Relaxed structures: Ga2AsSb

In Ga2AsSb, one Ga atom in 16 was replaced by Be or Si. All runs used one cell of 32 atoms, in which the atoms and the lattice relaxed.

Be substituting for Ga in Ga2AsSb (P-4m2), 1 in 16, relaxed in PBEsol (GPAW):
{"group": "Fmm2", "cell": {"a": 16.567, "b": 16.573, "c": 11.752}, "sites": [["As", "8d", 0.117, 0, 0.3839], ["As", "8d", 0.126, 0, 0.8744], ["As", "16e", 0.1242, 0.25, 0.8742], ["Be", "4a", 0, 0, 0.4882], ["Ga", "4a", 0, 0, 0.9913], ["Ga", "8b", 0.25, 0.25, 0.4912], ["Ga", "8c", 0, 0.2468, 0.4945], ["Ga", "8d", 0.2471, 0, 0.4899], ["Ga", "16e", 0.1222, 0.1249, 0.7555], ["Ga", "16e", 0.1245, 0.1222, 0.2617], ["Sb", "8c", 0, 0.1151, 0.6161], ["Sb", "8c", 0, 0.1259, 0.1254], ["Sb", "16e", 0.2496, 0.1246, 0.126]]}

Si substituting for Ga in Ga2AsSb (P-4m2), 1 in 16, relaxed in PBEsol (GPAW):
{"group": "Fmm2", "cell": {"a": 16.687, "b": 16.79, "c": 11.807}, "sites": [["As", "8c", 0, 0.1224, 0.8722], ["As", "8c", 0, 0.1255, 0.3739], ["As", "16e", 0.249, 0.125, 0.3756], ["Ga", "4a", 0, 0, 0.2588], ["Ga", "8b", 0.25, 0.25, 0.2585], ["Ga", "8c", 0, 0.2498, 0.7568], ["Ga", "8d", 0.2497, 0, 0.7614], ["Ga", "16e", 0.1234, 0.126, 0.4923], ["Ga", "16e", 0.1261, 0.1235, 0.9912], ["Sb", "8d", 0.1235, 0, 0.6268], ["Sb", "8d", 0.1259, 0, 0.1256], ["Sb", "16e", 0.125, 0.249, 0.1237], ["Si", "4a", 0, 0, 0.7591]]}
